Relaxed structures: PdAuSn8

Superlattices of PdAuSn8 and PdAuBi8 were built with (010) interfaces. Each has n planes of Sn and then n of Bi, and n was varied. Indices refer to the conventional cell of the ordered crystal (C222). Each stands free: its atoms and lattice relaxed, so the two kinds of layer share one in-plane lattice. The two pure crystals are given unstrained, in the same structure.

PdAuSn4Bi4 (C2), 1 + 1 superlattice, unstable to distortion according to a learned potential, relaxed in PBEsol (VASP):
{"group": "C2", "cell": {"a": 6.616, "b": 12.022, "c": 6.601, "beta": 90.2}, "sites": [["Au", "2b", 0, 0.5289, 0.5], ["Bi", "4c", 0.1718, 0.8763, 0.3215], ["Bi", "4c", 0.1797, 0.377, 0.1729], ["Pd", "2a", 0, 0.0148, 0], ["Sn", "4c", 0.1525, 0.133, 0.6732], ["Sn", "4c", 0.1697, 0.632, 0.8464]]}

PdAuSn4Bi4 (P2221), 2 + 2 superlattice, unstable to distortion according to a learned potential, relaxed in PBEsol (VASP):
{"group": "P222_1", "cell": {"a": 6.635, "b": 12.034, "c": 6.57}, "sites": [["Au", "2d", 0.5, 0.2213, 0.75], ["Bi", "4e", 0.1656, 0.3701, 0.9296], ["Bi", "4e", 0.3266, 0.3689, 0.4215], ["Pd", "2c", 0, 0.2333, 0.25], ["Sn", "4e", 0.1572, 0.1165, 0.5809], ["Sn", "4e", 0.3248, 0.1143, 0.0967]]}

PdAuBi8 (C222), unstable to distortion according to a learned potential, relaxed in r2SCAN (VASP):
{"group": "C222", "cell": {"a": 6.668, "b": 12.86, "c": 6.824}, "sites": [["Au", "2c", 0, 0.5, 0.5], ["Bi", "8l", 0.1767, 0.1292, 0.674], ["Bi", "8l", 0.1873, 0.3692, 0.1575], ["Pd", "2a", 0, 0, 0]]}
